Computed properties of Mg2ScCrO6 (C2/m)

Mg2ScCrO6 was derived from Ca2ScMoO6 (C2/m) by replacing Ca by Mg, then replacing Mo by Cr.

r2SCAN: meta-GGA DFT (VASP), gave the structure
PBEsol: plane-wave DFT (VASP), relaxed for itself
SevenNet-0: machine-learned potential, relaxed for itself

Computing times, on virtual CPUs of a shared Intel Xeon server
Method | k-points | One run
r2SCAN (VASP) | 8×8×8 | not given
PBEsol (VASP) | 8×8×8 | not given
HSE06 (VASP) | 4×4×5 | not given
SevenNet-0 | n/a | under 1 s on 1 CPU
PBEsol+DMFT (w2dynamics) | 8×8×8 | 13 min on 8 CPUs
One run is the wall time to compute the 10-atom cell from scratch, at fixed geometry with those k-points, plus any analysis of its bands, orbitals and charges, which differs between methods. DMFT's k-points and times are for primitive cells, which can have fewer atoms, and one run covers its bands and all the iterations of its loop.

r2SCAN tends to overstate a metal's moments. r2SCAN often misses the gap of magnetic compounds like this one. The density of states is a broadened average over interpolated bands, and can be 20% or more from the value at the Fermi level itself. Bulk Mg2ScCrO6 was computed with parallel spins. At its relaxed geometry under PBEsol, one antiparallel start ends about 60 meV per magnetic atom higher, and no other order was tried.

The crystal is monoclinic (C2/m). Its primitive cell in fractional coordinates:
a, b, c = 5.298, 5.298, 5.082 Å; α, β, γ = 119.31°, 119.31°, 61.74°
O 0.2737 0.2737 0.4304
O 0.7263 0.7263 0.5696
O 0.8228 0.3407 0.818
O 0.1772 0.6593 0.182
O 0.6593 0.1772 0.182
O 0.3407 0.8228 0.818
Mg 0.2519 0.2519 0.8047
Mg 0.7481 0.7481 0.1953
Sc 0 0 0
Cr 0.5 0.5 0.5

Property | r2SCAN | PBEsol | SevenNet-0
Formation energy (eV/atom) | −2.670 | −2.541 | n/a
Spin moment per atom (μB) | 0.10 | 0.10 | n/a
Volume per atom (Å³) | 10.32 | 10.20 | 10.73
Bulk modulus (GPa) | n/a | n/a | 150
Density of states at E_F (states/eV per atom) | 0.12 | 0.30 | n/a

It has no band gap in r2SCAN, and the states at the Fermi level are mainly Cr d and O p. Dynamical mean-field theory (PBEsol+DMFT in w2dynamics; U = 5.7 eV and J = 0.7 eV on Cr d; a static U of 8 eV on O p) describes the paramagnet at 600 K. Such results depend on U and J, and some true Mott insulators stay metals. The paramagnet is a metal whose quasiparticles are damped, so its mass enhancement is rough. It has a mass enhancement of 2.5 and unscreened d moments of up to 1.0 μB.

At 0 K, SevenNet-0 finds it unstable, with imaginary vibration at the zone centre (down to 50i cm⁻¹).